Crystal record: Ag2AuSF2 (C2/c)

Ag2AuSF2 was derived from Ag3SF2 (Immm) by replacing 33.3% of the Ag by Au in an ordered pattern.

How was it computed?
We optimised the atoms and lattice with plane-wave PBEsol, keeping the symmetry. For comparison we relaxed it with the machine-learned potential SevenNet-0.

Computing times, on virtual CPUs of a shared AMD EPYC server
Method | k-points | One run
PBEsol | 6×6×6 | 70 s on 1 CPU
SevenNet-0 | n/a | under 1 s on 1 CPU
One run is the wall time to compute the 12-atom cell from scratch, at fixed geometry with those k-points, plus any analysis of its bands, orbitals and charges, which differs between methods.

A machine-learned potential finds that this structure, once disturbed, distorts and gains at least 37 meV per atom. The formation energy's elemental references include the S8 molecule. The density of states is a broadened average over interpolated bands, and can be 20% or more from the value at the Fermi level itself.

What does the calculation predict?
Property | Method and value
Formation energy (eV/atom) | PBEsol gives −0.538, SevenNet-0 gives −0.595
Volume per atom (Å³) | PBEsol gives 16.44, SevenNet-0 gives 17.71
Density of states within 0.4 eV of E_F (states/eV per atom) | PBEsol gives 0.24

It has no band gap in PBEsol, and the states at the Fermi level are mainly S p and Ag d. r2SCAN in a DFT program has no result, as it relaxes the crystal to another structure.

What is known of its stability?
At 0 K, PBEsol finds it unstable, with imaginary vibration at the zone centre (down to 36i cm⁻¹).

Where are the atoms?
The crystal is monoclinic (C2/c). Its primitive cell in POSCAR format:
Ag2AuSF2
1.0
3.566 4.8276 0
3.4759 -4.7621 0
-1.783 -2.4138 -5.8421
F S Ag Au
4 2 4 2
Direct
0.5053 0.7058 0.5389
0.0336 0.2942 0.5389
0.9947 0.7942 0.4611
0.4664 0.2058 0.4611
0.25 0.75 0
0.75 0.25 0
0.041 0 0.0819
0.459 0.5 0.9181
0.6553 0 0.3107
0.8447 0.5 0.6893
0.1374 0.5 0.2749
0.3626 0 0.7251